Relaxed structures: Ni7Al3

Films of Ni7Al3 with (010) faces were cut to different thicknesses. Each has the bulk's composition, and bare surfaces. The in-plane lattice was held at the bulk's, and all atoms relaxed.

The (010) surface of Ni7Al3 (C2/m), 3.6 Å film, relaxed in r2SCAN:
20
Lattice="12.4185 0.0192 0 -0.6292 4.9216 0 0 0 14.8133" pbc="T T F"
Al 8.418 2.317 6.338
Al 3.359 2.652 6.339
Ni 3.672 0.211 6.405
Ni 8.134 4.766 6.403
Ni 1.317 1.162 6.543
Ni 10.799 1.328 6.608
Ni 0.999 3.637 6.586
Ni 10.484 3.802 6.588
Al 5.574 4.904 6.594
Ni 5.873 2.437 6.716
Ni 0.022 0.033 8.098
Ni 7.514 1.162 8.205
Al -0.309 2.488 8.22
Ni 7.2 3.609 8.225
Ni 4.267 3.755 8.227
Ni 4.578 1.308 8.27
Ni 2.223 2.259 8.408
Ni 9.55 2.645 8.41
Al 9.895 0.173 8.476
Al 1.906 4.74 8.474

The (010) surface of Ni7Al3 (C2/m), 3.6 Å film, relaxed in PBEsol:
20
Lattice="12.4172 0.0001 0 -0.6367 4.9183 0 0 0 14.8133" pbc="T T F"
Al 8.429 2.334 6.32
Al 3.343 2.601 6.321
Ni 3.643 0.156 6.4
Ni 8.149 4.784 6.401
Al 5.569 4.902 6.525
Ni 1.286 1.151 6.596
Ni 0.955 3.625 6.639
Ni 10.503 3.78 6.622
Ni 10.833 1.307 6.651
Ni 5.877 2.439 6.653
Ni 0.013 0.02 8.161
Ni 7.475 1.153 8.162
Ni 4.605 1.308 8.218
Ni 7.168 3.597 8.191
Ni 4.299 3.753 8.175
Al -0.316 2.475 8.288
Ni 2.248 2.303 8.414
Ni 9.521 2.594 8.412
Al 9.878 0.125 8.493
Al 1.911 4.776 8.492

The (010) surface of Ni7Al3 (C2/m), 3.6 Å film, relaxed in r2SCAN+rVV10:
20
Lattice="12.378 0.0272 0 -0.624 4.9071 0 0 0 14.8133" pbc="T T F"
Al 8.317 2.417 6.294
Al 3.23 2.912 6.306
Ni 1.189 1.399 6.382
Ni 3.568 0.488 6.464
Ni 0.94 3.867 6.463
Ni 8.188 4.896 6.472
Al 5.409 4.753 6.601
Ni 10.87 1.375 6.697
Ni 5.668 2.28 6.692
Ni 10.532 3.842 6.722
Ni 0.209 0.187 8.122
Ni 7.385 1.119 8.116
Ni 7.099 3.56 8.091
Al -0.156 2.621 8.213
Ni 2.309 1.979 8.349
Ni 9.443 2.505 8.342
Ni 4.688 1.068 8.432
Ni 4.313 3.507 8.35
Al 9.938 0.078 8.519
Al 2.023 4.462 8.508

The (010) surface of Ni7Al3 (C2/m), 5.4 Å film, relaxed in r2SCAN:
30
Lattice="12.4185 0.0192 0 -0.6292 4.9216 0 0 0 16.626" pbc="T T F"
Al 2.975 2.121 5.984
Ni 2.664 4.58 5.995
Ni 0.989 0.564 6.236
Ni 0.664 3.025 6.236
Ni 11.047 1.338 6.524
Ni 10.777 3.844 6.461
Al 8.684 2.046 6.594
Ni 8.348 4.481 6.796
Al 6.606 0.115 6.997
Ni 6.36 2.604 7.181
Ni 4.461 1.056 7.647
Ni 4.098 3.492 7.717
Al 1.727 4.326 8.041
Ni 2.036 1.836 8.144
Ni 0 0 8.313
Al -0.315 2.461 8.313
Ni 9.753 3.105 8.482
Al 10.063 0.615 8.585
Ni 7.691 1.449 8.909
Ni 7.329 3.885 8.979
Ni 5.429 2.337 9.445
Al 5.183 4.826 9.629
Ni 3.442 0.459 9.829
Al 3.105 2.895 10.032
Ni 0.742 3.603 10.102
Ni 1.012 1.097 10.165
Ni 11.126 1.916 10.39
Ni 10.8 4.376 10.39
Ni 9.126 0.361 10.631
Al 8.814 2.82 10.642

The (010) surface of Ni7Al3 (C2/m), 5.4 Å film, relaxed in PBEsol:
30
Lattice="12.4172 0.0001 0 -0.6367 4.9183 0 0 0 16.626" pbc="T T F"
Ni 1.053 0.782 6.343
Ni 10.735 4.118 6.347
Ni 8.908 0.079 6.414
Ni 11.032 1.636 6.386
Al 3.214 2.35 6.361
Al 8.566 2.545 6.375
Ni 0.75 3.262 6.377
Ni 2.872 4.813 6.392
Al 6.219 0.004 6.871
Ni 5.904 2.465 6.982
Ni 0 0 8.313
Al 10.064 0.593 8.321
Ni 4.441 1.094 8.295
Ni 7.671 1.374 8.327
Ni 1.972 1.81 8.311
Al -0.318 2.459 8.313
Ni 9.809 3.109 8.315
Ni 4.11 3.545 8.299
Ni 7.34 3.824 8.331
Al 1.717 4.325 8.305
Ni 5.876 2.453 9.644
Al 5.562 4.915 9.755
Ni 8.909 0.105 10.234
Ni 11.031 1.657 10.249
Ni 0.748 3.282 10.24
Ni 2.873 4.839 10.212
Ni 1.046 0.8 10.279
Al 3.215 2.373 10.251
Al 8.566 2.569 10.265
Ni 10.728 4.136 10.283

The (010) surface of Ni7Al3 (C2/m), 5.4 Å film, relaxed in r2SCAN+rVV10:
30
Lattice="12.378 0.0272 0 -0.624 4.9071 0 0 0 16.626" pbc="T T F"
Al 2.98 2.121 5.991
Ni 2.668 4.572 6.012
Ni 0.994 0.567 6.244
Ni 0.669 3.02 6.244
Ni 11.016 1.347 6.52
Ni 10.749 3.845 6.459
Al 8.655 2.054 6.577
Ni 8.318 4.481 6.788
Al 6.572 0.117 6.988
Ni 6.33 2.6 7.174
Ni 4.446 1.058 7.666
Ni 4.087 3.485 7.738
Al 1.724 4.312 8.053
Ni 2.033 1.831 8.152
Ni 0 0 8.313
Al -0.312 2.454 8.313
Ni 9.721 3.103 8.474
Al 10.03 0.622 8.573
Ni 7.667 1.449 8.888
Ni 7.308 3.876 8.96
Ni 5.424 2.334 9.452
Al 5.182 4.818 9.638
Ni 3.436 0.453 9.838
Al 3.099 2.881 10.048
Ni 0.738 3.588 10.106
Ni 1.005 1.09 10.167
Ni 11.085 1.914 10.382
Ni 10.76 4.367 10.382
Ni 9.086 0.362 10.614
Al 8.774 2.813 10.635

The (010) surface of Ni7Al3 (C2/m), 7.3 Å film, relaxed in r2SCAN:
40
Lattice="12.4185 0.0192 0 -0.6292 4.9216 0 0 0 18.4386" pbc="T T F"
Al 3.441 2.172 6.41
Al 8.348 2.769 6.41
Al 6.209 0.01 6.533
Ni 8.744 0.331 6.521
Ni 3.046 4.61 6.521
Ni 11.1 1.238 6.582
Ni 1.155 1.276 6.583
Ni 5.895 2.47 6.573
Ni 0.689 3.703 6.582
Ni 10.635 3.665 6.583
Ni 7.283 1.376 8.242
Ni 4.506 3.565 8.242
Ni 0 0 8.348
Al 2.371 0.335 8.345
Ni 4.764 1.107 8.263
Ni 9.653 2.073 8.321
Ni 2.136 2.868 8.321
Ni 7.025 3.834 8.263
Al 9.418 4.606 8.345
Al -0.315 2.461 8.4
Al 6.209 0.01 10.038
Ni 8.66 0.417 10.117
Al 3.523 2.136 10.094
Ni 5.895 2.47 10.09
Al 8.266 2.805 10.094
Ni 3.129 4.524 10.117
Ni 11.03 1.114 10.196
Ni 1.13 1.364 10.176
Ni 10.659 3.577 10.176
Ni 0.759 3.827 10.196
Ni 0 0 11.865
Ni 4.74 1.195 11.856
Ni 7.213 1.252 11.857
Ni 9.57 2.159 11.918
Al -0.315 2.461 11.906
Ni 2.22 2.782 11.918
Ni 4.576 3.689 11.857
Ni 7.049 3.746 11.856
Al 2.453 0.298 12.028
Al 9.336 4.642 12.028

The (010) surface of Ni7Al3 (C2/m), 7.3 Å film, relaxed in PBEsol:
40
Lattice="12.4172 0.0001 0 -0.6367 4.9183 0 0 0 18.4386" pbc="T T F"
Al 3.446 2.159 6.41
Al 8.334 2.759 6.41
Al 6.209 0 6.53
Ni 8.733 0.327 6.536
Ni 3.048 4.591 6.536
Ni 11.09 1.19 6.591
Ni 1.141 1.3 6.598
Ni 5.89 2.459 6.589
Ni 10.64 3.618 6.598
Ni 0.691 3.728 6.591
Ni 7.279 1.367 8.25
Ni 4.502 3.551 8.25
Al 2.366 0.332 8.347
Ni 4.766 1.091 8.268
Ni 9.646 2.052 8.32
Ni 2.134 2.866 8.32
Ni 7.014 3.827 8.268
Al 9.415 4.586 8.347
Ni 0 0 8.351
Al -0.318 2.459 8.395
Al 6.209 0 10.043
Ni 8.661 0.407 10.118
Al 3.524 2.127 10.092
Ni 5.89 2.459 10.087
Al 8.256 2.792 10.092
Ni 3.119 4.512 10.118
Ni 11.029 1.092 10.189
Ni 1.124 1.368 10.171
Ni 10.657 3.55 10.171
Ni 0.752 3.826 10.189
Ni 0 0 11.849
Ni 4.749 1.159 11.841
Ni 7.217 1.269 11.847
Ni 4.563 3.649 11.847
Ni 7.031 3.76 11.841
Ni 9.575 2.132 11.902
Al -0.318 2.459 11.909
Ni 2.206 2.786 11.903
Al 2.444 0.3 12.029
Al 9.336 4.619 12.028

The (010) surface of Ni7Al3 (C2/m), 7.3 Å film, relaxed in r2SCAN+rVV10:
40
Lattice="12.378 0.0272 0 -0.624 4.9071 0 0 0 18.4386" pbc="T T F"
Al 3.424 2.172 6.401
Al 8.33 2.762 6.401
Al 6.189 0.014 6.525
Ni 8.73 0.331 6.52
Ni 3.024 4.603 6.52
Ni 1.154 1.244 6.578
Ni 11.072 1.269 6.579
Ni 5.877 2.467 6.573
Ni 0.682 3.665 6.579
Ni 10.6 3.691 6.578
Ni 7.263 1.373 8.237
Ni 4.491 3.561 8.237
Ni 4.747 1.11 8.258
Ni 9.626 2.079 8.322
Ni 2.128 2.856 8.322
Ni 7.007 3.824 8.258
Ni 0 0 8.355
Al 2.363 0.331 8.351
Al -0.312 2.454 8.413
Al 9.391 4.603 8.351
Al 6.189 0.014 10.026
Ni 8.629 0.416 10.117
Al 3.514 2.136 10.088
Ni 5.877 2.467 10.083
Al 8.24 2.798 10.088
Ni 3.125 4.519 10.117
Ni 10.992 1.121 10.201
Ni 1.13 1.357 10.181
Ni 10.624 3.577 10.181
Ni 0.762 3.813 10.201
Ni 0 0 11.865
Ni 4.723 1.223 11.86
Ni 7.183 1.225 11.86
Ni 9.525 2.163 11.919
Al -0.312 2.454 11.914
Ni 2.229 2.771 11.919
Ni 4.571 3.709 11.86
Ni 7.031 3.711 11.86
Al 2.453 0.295 12.037
Al 9.301 4.64 12.037
